TiCo2Ge (Pm-3m)

TiCo2Ge was built from TiCo2Ge (Fm-3m) by rearranging the Ti and Ge atoms into a pattern of space group Pm-3m.

Method
The geometry is from r2SCAN (our DFT code, 500 eV cutoff) under symmetry constraints. Values from PBEsol (our DFT code) follow a separate relaxation.

Computing times, on virtual CPUs of a shared AMD EPYC server
Method | k-points | One run
r2SCAN (our DFT code) | 6×6×6 | 2.2 min on 1 CPU
r2SCAN (GPAW) | 6×6×6 | not given
PBEsol (our DFT code) | 6×6×6 | 78 s on 1 CPU
r2SCAN+rVV10 (our DFT code) | 6×6×6 | 41 s on 2 CPUs
PBEsol+DMFT (w2dynamics) | 6×6×6 | not given
One run is the wall time to compute the 16-atom cell from scratch, at fixed geometry with those k-points, plus any analysis of its bands, orbitals and charges, which differs between methods. DMFT's k-points and times are for primitive cells, which can have fewer atoms, and one run covers its bands and all the iterations of its loop.

r2SCAN tends to overstate a metal's moments. The spins were started parallel, and another order may lie lower.

Structure
The crystal is cubic (Pm-3m). Its primitive cell in extended XYZ format, in Å:
16
Lattice="-5.849 0 0 0 0 5.849 0 5.849 0" pbc="T T T"
Ti 0 0 0
Ti 0 2.925 2.925
Ti -2.925 2.925 0
Ti 0 2.925 0
Ge -2.925 0 2.925
Ge -2.925 2.925 2.925
Ge -2.925 0 0
Ge 0 0 2.925
Co -4.381 1.457 1.468
Co -4.381 4.392 4.381
Co -1.468 4.392 1.468
Co -1.468 1.457 4.381
Co -1.468 4.392 4.381
Co -1.468 1.457 1.468
Co -4.381 1.457 4.381
Co -4.381 4.392 1.468

Properties
Property | Method and value
Formation energy (eV/atom) | r2SCAN gives −0.332, PBEsol gives −0.393
Spin moment per atom (μB) | r2SCAN gives 0.50, PBEsol gives 0.41
Volume per atom (Å³) | r2SCAN gives 12.51, PBEsol gives 12.17
Bulk modulus (GPa) | PBEsol gives 190

It has no band gap in r2SCAN, and the states at the Fermi level are mainly Ti d and Co d. The hybrid HSE06 in our DFT code has no result, as its electronic state failed the program's own checks. The hybrid HISS in our DFT code has no result, as its electronic state failed the program's own checks. Dynamical mean-field theory (PBEsol+DMFT in w2dynamics; U = 7.3 eV and J = 0.88 eV on Co d; U = 3.7 eV and J = 0.57 eV on Ti d) describes the paramagnet at 600 K. Such results depend on U and J. The paramagnet is a Fermi liquid. It has a mass enhancement of 1.6 and no large unscreened d moment.

Experiment
A sample of this composition has been made, with a cell that fits Fm-3m (Barth et al., 2011).

Stability
At 0 K, PBEsol finds no imaginary vibration at the zone centre. In r2SCAN another ordering, of space group Fm-3m, lies 190 meV/atom lower.